Relaxed structures: Al6C3N2

In Al6C3N2, one N atom in 8 was replaced by Br or Te. All runs used one cell of 44 atoms, in which the atoms and the lattice relaxed.

Al6C3N2 (R-3m), relaxed in vdW-DF3-opt2 (Quantum ESPRESSO):
{"group": "R-3m", "cell": {"a": 3.266, "c": 40.47}, "sites": [["Al", "6c", 0, 0, 0.087], ["Al", "6c", 0, 0, 0.1894], ["Al", "6c", 0, 0, 0.3088], ["C", "3a", 0, 0, 0], ["C", "6c", 0, 0, 0.1349], ["N", "6c", 0, 0, 0.2636]]}

Br substituting for N in Al6C3N2 (R-3m), 1 in 8, relaxed in r2SCAN (our DFT code) (doubtful: the k-mesh, or the interpolation on it, may be too coarse):
{"group": "R3m", "cell": {"a": 6.602, "c": 40.757}, "sites": [["Al", "3a", 0, 0, 0.0872], ["Al", "3a", 0, 0, 0.1916], ["Al", "3a", 0, 0, 0.3082], ["Al", "3a", 0, 0, 0.6789], ["Al", "3a", 0, 0, 0.8121], ["Al", "3a", 0, 0, 0.9123], ["Al", "9b", 0.0004, 0.5002, 0.1907], ["Al", "9b", 0.0005, 0.5003, 0.9133], ["Al", "9b", 0.0051, 0.5025, 0.8132], ["Al", "9b", 0.0741, 0.537, 0.0911], ["Al", "9b", 0.1703, 0.3406, 0.0235], ["Al", "9b", 0.1725, 0.3449, 0.6405], ["Br", "3a", 0, 0, 0.7356], ["C", "3a", 0, 0, 0.1352], ["C", "3a", 0, 0, 0.8649], ["C", "3a", 0, 0, 0.999], ["C", "9b", 0.0003, 0.5002, 0.8656], ["C", "9b", 0.0007, 0.5003, 0.1367], ["C", "9b", 0.004, 0.502, 0.9979], ["N", "3a", 0, 0, 0.263], ["N", "9b", 0.0061, 0.503, 0.7358], ["N", "9b", 0.1681, 0.3363, 0.5957]]}

Br substituting for N in Al6C3N2 (R-3m), 1 in 8, relaxed in PBEsol (our DFT code) (doubtful: the k-mesh, or the interpolation on it, may be too coarse):
{"group": "R3m", "cell": {"a": 6.606, "c": 40.781}, "sites": [["Al", "3a", 0, 0, 0.0872], ["Al", "3a", 0, 0, 0.1918], ["Al", "3a", 0, 0, 0.308], ["Al", "3a", 0, 0, 0.6792], ["Al", "3a", 0, 0, 0.8121], ["Al", "3a", 0, 0, 0.9123], ["Al", "9b", 0.0004, 0.5002, 0.1908], ["Al", "9b", 0.0005, 0.5002, 0.9133], ["Al", "9b", 0.0052, 0.5026, 0.8132], ["Al", "9b", 0.073, 0.5365, 0.0911], ["Al", "9b", 0.169, 0.338, 0.0234], ["Al", "9b", 0.1734, 0.3468, 0.6405], ["Br", "3a", 0, 0, 0.7358], ["C", "3a", 0, 0, 0.1352], ["C", "3a", 0, 0, 0.8649], ["C", "3a", 0, 0, 0.9992], ["C", "9b", 0.0003, 0.5001, 0.8656], ["C", "9b", 0.0007, 0.5004, 0.1367], ["C", "9b", 0.004, 0.502, 0.9978], ["N", "3a", 0, 0, 0.2627], ["N", "9b", 0.0052, 0.5026, 0.7358], ["N", "9b", 0.1679, 0.3359, 0.5956]]}

Br substituting for N in Al6C3N2 (R-3m), 1 in 8, relaxed in vdW-DF3-opt2 (Quantum ESPRESSO) (doubtful: the k-mesh, or the interpolation on it, may be too coarse):
{"group": "R3m", "cell": {"a": 6.621, "c": 41.006}, "sites": [["Al", "3a", 0, 0, 0.0872], ["Al", "3a", 0, 0, 0.1918], ["Al", "3a", 0, 0, 0.308], ["Al", "3a", 0, 0, 0.6788], ["Al", "3a", 0, 0, 0.8119], ["Al", "3a", 0, 0, 0.9122], ["Al", "9b", 0.0004, 0.5002, 0.1908], ["Al", "9b", 0.0004, 0.5002, 0.9133], ["Al", "9b", 0.0054, 0.5027, 0.8132], ["Al", "9b", 0.0733, 0.5366, 0.0911], ["Al", "9b", 0.1703, 0.3405, 0.0236], ["Al", "9b", 0.1731, 0.3462, 0.6405], ["Br", "3a", 0, 0, 0.7355], ["C", "3a", 0, 0, 0.1351], ["C", "3a", 0, 0, 0.8649], ["C", "3a", 0, 0, 0.9991], ["C", "9b", 0.0002, 0.5001, 0.8657], ["C", "9b", 0.0008, 0.5004, 0.1367], ["C", "9b", 0.0044, 0.5022, 0.9978], ["N", "3a", 0, 0, 0.2628], ["N", "9b", 0.0062, 0.5031, 0.7358], ["N", "9b", 0.1681, 0.3362, 0.5956]]}

Br substituting for N in Al6C3N2 (R-3m), 1 in 8, relaxed in r2SCAN+D4 (our DFT code) (doubtful: the k-mesh, or the interpolation on it, may be too coarse):
{"group": "R3m", "cell": {"a": 6.583, "c": 40.649}, "sites": [["Al", "3a", 0, 0, 0.0877], ["Al", "3a", 0, 0, 0.1878], ["Al", "3a", 0, 0, 0.321], ["Al", "3a", 0, 0, 0.6918], ["Al", "3a", 0, 0, 0.8084], ["Al", "3a", 0, 0, 0.9128], ["Al", "9b", 0.0075, 0.5037, 0.3098], ["Al", "9b", 0.0114, 0.5057, 0.6928], ["Al", "9b", 0.1669, 0.3337, 0.1426], ["Al", "9b", 0.1669, 0.3338, 0.4201], ["Al", "9b", 0.1692, 0.3384, 0.5201], ["Al", "9b", 0.2037, 0.4073, 0.2423], ["Br", "3a", 0, 0, 0.2643], ["C", "3a", 0, 0, 0.001], ["C", "3a", 0, 0, 0.1351], ["C", "3a", 0, 0, 0.8648], ["C", "9b", 0.1668, 0.3337, 0.4677], ["C", "9b", 0.167, 0.334, 0.1966], ["C", "9b", 0.1686, 0.3372, 0.3355], ["N", "3a", 0, 0, 0.7371], ["N", "9b", 0.0029, 0.5015, 0.7377], ["N", "9b", 0.1698, 0.3397, 0.5976]]}

Te substituting for N in Al6C3N2 (R-3m), 1 in 8, spin-polarized, relaxed in r2SCAN (our DFT code) (doubtful: the k-mesh, or the interpolation on it, may be too coarse):
{"group": "R3m", "cell": {"a": 6.628, "c": 40.933}, "sites": [["Al", "3a", 0, 0, 0.0882], ["Al", "3a", 0, 0, 0.188], ["Al", "3a", 0, 0, 0.324], ["Al", "3a", 0, 0, 0.6933], ["Al", "3a", 0, 0, 0.8073], ["Al", "3a", 0, 0, 0.912], ["Al", "9b", 0.0179, 0.509, 0.3093], ["Al", "9b", 0.0184, 0.5092, 0.693], ["Al", "9b", 0.1669, 0.3339, 0.42], ["Al", "9b", 0.1673, 0.3346, 0.1426], ["Al", "9b", 0.1696, 0.3392, 0.5195], ["Al", "9b", 0.1946, 0.3893, 0.2419], ["C", "3a", 0, 0, 0.1355], ["C", "3a", 0, 0, 0.8645], ["C", "3a", 0, 0, 0.9997], ["C", "9b", 0.1668, 0.3336, 0.4674], ["C", "9b", 0.1692, 0.3383, 0.1958], ["C", "9b", 0.1705, 0.3409, 0.3373], ["N", "3a", 0, 0, 0.7382], ["N", "9b", 0.0054, 0.5027, 0.7377], ["N", "9b", 0.0063, 0.5031, 0.2632], ["Te", "3a", 0, 0, 0.266]]}

Te substituting for N in Al6C3N2 (R-3m), 1 in 8, spin-polarized, relaxed in PBEsol (our DFT code) (doubtful: the k-mesh, or the interpolation on it, may be too coarse):
{"group": "R3m", "cell": {"a": 6.63, "c": 40.977}, "sites": [["Al", "3a", 0, 0, 0.0882], ["Al", "3a", 0, 0, 0.1882], ["Al", "3a", 0, 0, 0.3237], ["Al", "3a", 0, 0, 0.6935], ["Al", "3a", 0, 0, 0.807], ["Al", "3a", 0, 0, 0.9122], ["Al", "9b", 0.0142, 0.5071, 0.3094], ["Al", "9b", 0.0195, 0.5098, 0.693], ["Al", "9b", 0.1668, 0.3337, 0.42], ["Al", "9b", 0.1673, 0.3346, 0.1425], ["Al", "9b", 0.1698, 0.3396, 0.5196], ["Al", "9b", 0.1956, 0.3912, 0.2419], ["C", "3a", 0, 0, 0.1356], ["C", "3a", 0, 0, 0.8646], ["C", "3a", 0, 0, 0.9996], ["C", "9b", 0.1667, 0.3334, 0.4674], ["C", "9b", 0.1691, 0.3382, 0.1958], ["C", "9b", 0.1707, 0.3415, 0.3372], ["N", "3a", 0, 0, 0.7385], ["N", "9b", 0.0049, 0.5024, 0.7378], ["N", "9b", 0.005, 0.5025, 0.2633], ["Te", "3a", 0, 0, 0.2657]]}

Te substituting for N in Al6C3N2 (R-3m), 1 in 8, spin-polarized, relaxed in r2SCAN+D4 (our DFT code) (doubtful: the k-mesh, or the interpolation on it, may be too coarse):
{"group": "R3m", "cell": {"a": 6.61, "c": 40.827}, "sites": [["Al", "3a", 0, 0, 0.0882], ["Al", "3a", 0, 0, 0.188], ["Al", "3a", 0, 0, 0.324], ["Al", "3a", 0, 0, 0.6933], ["Al", "3a", 0, 0, 0.8073], ["Al", "3a", 0, 0, 0.912], ["Al", "9b", 0.0178, 0.5089, 0.3094], ["Al", "9b", 0.0184, 0.5092, 0.6929], ["Al", "9b", 0.1669, 0.3338, 0.42], ["Al", "9b", 0.1673, 0.3346, 0.1426], ["Al", "9b", 0.1696, 0.3393, 0.5195], ["Al", "9b", 0.1947, 0.3895, 0.2419], ["C", "3a", 0, 0, 0.1355], ["C", "3a", 0, 0, 0.8645], ["C", "3a", 0, 0, 0.9997], ["C", "9b", 0.1668, 0.3335, 0.4674], ["C", "9b", 0.1692, 0.3383, 0.1958], ["C", "9b", 0.1704, 0.3408, 0.3373], ["N", "3a", 0, 0, 0.7382], ["N", "9b", 0.0053, 0.5027, 0.7377], ["N", "9b", 0.006, 0.503, 0.2632], ["Te", "3a", 0, 0, 0.266]]}

Te substituting for N in Al6C3N2 (R-3m), 1 in 8, spin-polarized, relaxed in HISS (our DFT code) (doubtful: the k-mesh, or the interpolation on it, may be too coarse):
{"group": "R3m", "cell": {"a": 6.588, "c": 40.695}, "sites": [["Al", "3a", 0, 0, 0.0883], ["Al", "3a", 0, 0, 0.1879], ["Al", "3a", 0, 0, 0.3239], ["Al", "3a", 0, 0, 0.6934], ["Al", "3a", 0, 0, 0.8074], ["Al", "3a", 0, 0, 0.9119], ["Al", "9b", 0.0166, 0.5083, 0.3093], ["Al", "9b", 0.018, 0.509, 0.693], ["Al", "9b", 0.1669, 0.3337, 0.42], ["Al", "9b", 0.1673, 0.3345, 0.1426], ["Al", "9b", 0.1695, 0.3391, 0.5195], ["Al", "9b", 0.1942, 0.3885, 0.242], ["C", "3a", 0, 0, 0.1355], ["C", "3a", 0, 0, 0.8645], ["C", "3a", 0, 0, 0.9998], ["C", "9b", 0.1668, 0.3336, 0.4674], ["C", "9b", 0.1693, 0.3385, 0.196], ["C", "9b", 0.1704, 0.3407, 0.3372], ["N", "3a", 0, 0, 0.7381], ["N", "9b", 0.0053, 0.5027, 0.7376], ["N", "9b", 0.0072, 0.5036, 0.2632], ["Te", "3a", 0, 0, 0.2661]]}
